Relaxed structures: InGa4AlSb6

One point defect at a time was put into InGa4AlSb6: Sb vacancy (site 1 of 4); Ga-on-Sb antisite (site 3 of 4); Sb vacancy (site 4 of 4). The perfect cell has 36 atoms. Its lattice was held, and the atoms relaxed.

A neutral Sb vacancy (site 1 of 4) in InGa4AlSb6 (Cm), 36-atom cell, relaxed in r2SCAN:
35
Lattice="-3.7872 -6.563 -7.2154 -3.7872 6.563 -7.2154 7.5771 0 -7.2168" pbc="T T T"
Sb -0.029 -0.092 -18.812
Ga 1.256 2.162 -18.516
Ga 1.313 -2.26 -17.96
Al -2.59 0.004 -17.968
Sb 1.236 -2.078 -15.3
Sb -2.428 0.027 -15.291
In 0.466 0.815 -14.547
In 3.752 6.499 -14.466
Ga 0.026 -4.333 -14.413
Ga -3.776 -2.149 -14.414
Ga 3.479 2.066 -14.405
Ga 0.033 4.062 -14.395
Sb 3.751 -2.166 -11.783
Sb -3.741 2.185 -11.782
Sb 0 -4.367 -11.743
Sb -3.792 -2.2 -11.743
Sb 0.046 0.053 -11.708
Sb 3.759 2.177 -11.702
Sb -0.003 4.33 -11.697
Ga -2.508 -4.354 -10.836
Ga 1.24 -2.186 -10.836
Al -2.509 -0.022 -10.833
Al 5.02 -0.014 -10.765
Ga -2.512 4.339 -10.756
Ga 1.271 2.187 -10.705
Sb -2.495 -4.32 -8.166
Sb 1.324 -2.308 -8.16
Sb 4.854 -0.132 -8.09
Sb -2.66 -0.004 -8.145
Sb 1.324 2.296 -8.071
Sb -2.549 4.139 -8.095
Ga -0.004 -4.417 -7.29
Ga -3.827 -2.212 -7.289
In 0.001 -0.003 -7.157
Sb 0.006 -0.018 -4.342

A neutral Sb vacancy (site 1 of 4) in InGa4AlSb6 (Cm), 36-atom cell, relaxed in PBEsol:
35
Lattice="-3.7718 -6.5363 -7.1821 -3.7718 6.5363 -7.1821 7.5466 0 -7.1837" pbc="T T T"
Sb -0.031 -0.098 -18.723
Ga 1.251 2.151 -18.404
Ga 1.303 -2.254 -17.87
Al -2.582 -0.001 -17.878
Sb 1.211 -2.048 -15.219
Sb -2.39 0.022 -15.206
In 0.484 0.85 -14.504
Ga 3.729 -2.197 -14.445
In 3.736 6.475 -14.402
Ga 0.028 -4.318 -14.342
Ga -3.764 -2.14 -14.343
Ga 3.421 2.065 -14.35
Ga 0.064 3.999 -14.341
Sb 0.003 -4.348 -11.684
Sb -3.781 -2.191 -11.684
Sb 3.736 -2.157 -11.733
Sb 0.05 0.055 -11.685
Sb -3.725 2.179 -11.732
Sb 3.737 2.171 -11.656
Sb -0.001 4.305 -11.65
Ga -2.496 -4.335 -10.789
Ga 1.237 -2.17 -10.789
Al -2.492 -0.02 -10.789
Al 4.998 -0.011 -10.713
Ga 1.262 2.173 -10.652
Ga -2.497 4.319 -10.705
Sb -2.486 -4.301 -8.128
Sb 1.333 -2.294 -8.122
Sb -2.654 0.009 -8.107
Sb -2.544 4.115 -8.053
Sb 4.827 -0.142 -8.045
Sb 1.315 2.281 -8.028
Ga 0.002 -4.399 -7.264
In -0.002 -0.008 -7.117
Sb 0.009 -0.019 -4.314

A neutral Ga-on-Sb antisite (site 3 of 4) in InGa4AlSb6 (Cm), 36-atom cell, relaxed in r2SCAN:
36
Lattice="-3.7872 -6.563 -7.2154 -3.7872 6.563 -7.2154 7.5771 0 -7.2168" pbc="T T T"
Sb 0.021 0 -18.826
Ga 1.273 -2.229 -18.045
Al -2.547 0 -18.014
Ga 1.273 2.229 -18.045
Sb 1.307 -2.343 -15.374
Sb 1.307 2.343 -15.374
Sb -2.64 0 -15.338
Ga -3.791 -2.193 -14.411
In 0.023 0 -14.414
Ga -3.791 2.193 -14.411
Sb 3.798 -2.182 -11.778
Sb 3.798 2.182 -11.778
Sb 0.002 -4.361 -11.746
Sb -3.789 -2.204 -11.745
Sb -3.789 2.204 -11.745
Sb 0.002 4.361 -11.746
Sb 0.029 0 -11.589
Ga -2.503 -4.36 -10.816
Ga 1.308 -2.221 -10.815
Al -2.548 0 -10.833
Ga 1.308 2.221 -10.815
Ga -2.503 4.36 -10.816
Al 5.017 0 -10.731
Ga 4.857 0 -8.255
Sb -2.488 -4.313 -8.146
Sb 1.373 -2.288 -8.145
Sb -2.653 0 -8.15
Sb 1.373 2.288 -8.145
Sb -2.488 4.313 -8.146
Ga -3.798 -2.206 -7.235
Ga 3.875 -2.032 -7.201
In 0.01 0 -7.219
In 7.348 0 -7.236
Ga 3.875 2.032 -7.201
Ga -3.798 2.206 -7.235
Sb 0.001 0 -4.39

A neutral Ga-on-Sb antisite (site 3 of 4) in InGa4AlSb6 (Cm), 36-atom cell, relaxed in PBEsol:
36
Lattice="-3.7718 -6.5363 -7.1821 -3.7718 6.5363 -7.1821 7.5466 0 -7.1837" pbc="T T T"
Sb 0.025 0 -18.742
Ga 1.266 -2.221 -17.962
Ga 1.266 2.221 -17.962
Al -2.534 0 -17.929
Sb 1.294 -2.336 -15.302
Sb -2.628 0 -15.261
Sb 1.294 2.336 -15.302
In 0.025 0 -14.346
Sb 0.002 -4.339 -11.687
Sb -3.775 -2.198 -11.688
Sb 3.784 -2.173 -11.73
Sb -3.775 2.198 -11.688
Sb 3.784 2.173 -11.73
Sb 0.002 4.339 -11.687
Sb 0.035 0 -11.533
Ga -2.493 -4.345 -10.764
Ga 1.307 -2.211 -10.762
Al -2.536 0 -10.787
Ga 1.307 2.211 -10.762
Ga -2.493 4.345 -10.764
Al 4.999 0 -10.691
Ga 4.833 0 -8.223
Sb -2.482 -4.305 -8.106
Sb 1.375 -2.28 -8.104
Sb -2.642 0 -8.111
Sb 1.375 2.28 -8.104
Sb -2.482 4.305 -8.106
Ga -0.006 -4.349 -7.161
Ga -3.786 -2.201 -7.208
Ga 3.865 -2.017 -7.16
In 0.013 0 -7.195
In 7.305 0 -7.203
Ga 3.865 2.017 -7.16
Ga -3.786 2.201 -7.208
Ga -0.006 4.349 -7.161
Sb 0.004 0 -4.378

A neutral Sb vacancy (site 4 of 4) in InGa4AlSb6 (Cm), 36-atom cell, relaxed in r2SCAN:
35
Lattice="-3.7872 -6.563 -7.2154 -3.7872 6.563 -7.2154 7.5771 0 -7.2168" pbc="T T T"
In 0.004 0 -21.633
Sb 0.024 0 -18.806
Ga 1.261 -2.173 -17.896
Al -2.487 0 -17.898
Ga 1.261 2.173 -17.896
Sb 1.219 -2.106 -15.177
Sb -2.435 0 -15.165
Sb 1.219 2.106 -15.177
In -0.003 0 -13.238
Sb -0.027 -4.439 -11.805
Sb -3.812 -2.233 -11.796
Sb 3.825 -2.21 -11.804
Sb -3.812 2.233 -11.796
Sb 3.825 2.21 -11.804
Sb -0.027 4.439 -11.805
Ga 1.254 -2.212 -11.032
Al -2.55 0 -11.001
Ga 1.254 2.212 -11.032
Ga -2.514 -4.367 -10.857
Al 5.024 0 -10.869
Ga -2.514 4.367 -10.857
Sb 1.316 -2.28 -8.313
Sb -2.62 0 -8.294
Sb 1.316 2.28 -8.313
Sb -2.472 -4.29 -8.198
Sb 4.95 0 -8.197
Sb -2.472 4.29 -8.198
Ga 0.004 -4.374 -7.281
Ga -3.792 -2.192 -7.283
Ga 3.79 -2.193 -7.288
In 0.017 0 -7.291
Ga -3.792 2.192 -7.283
Ga 3.79 2.193 -7.288
Ga 0.004 4.374 -7.281
Sb 0.003 0 -4.46

A neutral Sb vacancy (site 4 of 4) in InGa4AlSb6 (Cm), 36-atom cell, relaxed in PBEsol:
35
Lattice="-3.7718 -6.5363 -7.1821 -3.7718 6.5363 -7.1821 7.5466 0 -7.1837" pbc="T T T"
In 0.003 0 -21.534
Sb 0.024 0 -18.72
Ga 1.252 -2.158 -17.794
Al -2.472 0 -17.791
Ga 1.252 2.158 -17.794
Sb 1.197 -2.064 -15.076
Sb -2.385 0 -15.056
Sb 1.197 2.064 -15.076
In 0.01 0 -13.056
Sb -0.028 -4.425 -11.753
Sb 3.809 -2.207 -11.751
Sb 3.809 2.207 -11.751
Sb -0.028 4.425 -11.753
Sb -3.802 -2.225 -11.74
Sb -3.802 2.225 -11.74
Ga 1.221 -2.161 -11.023
Al -2.485 0 -10.991
Ga 1.221 2.161 -11.023
Ga -2.506 -4.35 -10.813
Al 5.002 0 -10.828
Ga -2.506 4.35 -10.813
Sb 1.308 -2.267 -8.305
Sb -2.603 0 -8.28
Sb 1.308 2.267 -8.305
Sb -2.462 -4.275 -8.163
Sb 4.932 0 -8.162
Sb -2.462 4.275 -8.163
Ga -3.774 -2.176 -7.255
Ga 3.767 -2.187 -7.26
In 0.019 0 -7.264
Ga -3.774 2.176 -7.255
Ga 3.767 2.187 -7.26
Ga 0.011 -4.35 -7.25
Ga 0.011 4.35 -7.25
Sb 0.003 0 -4.447
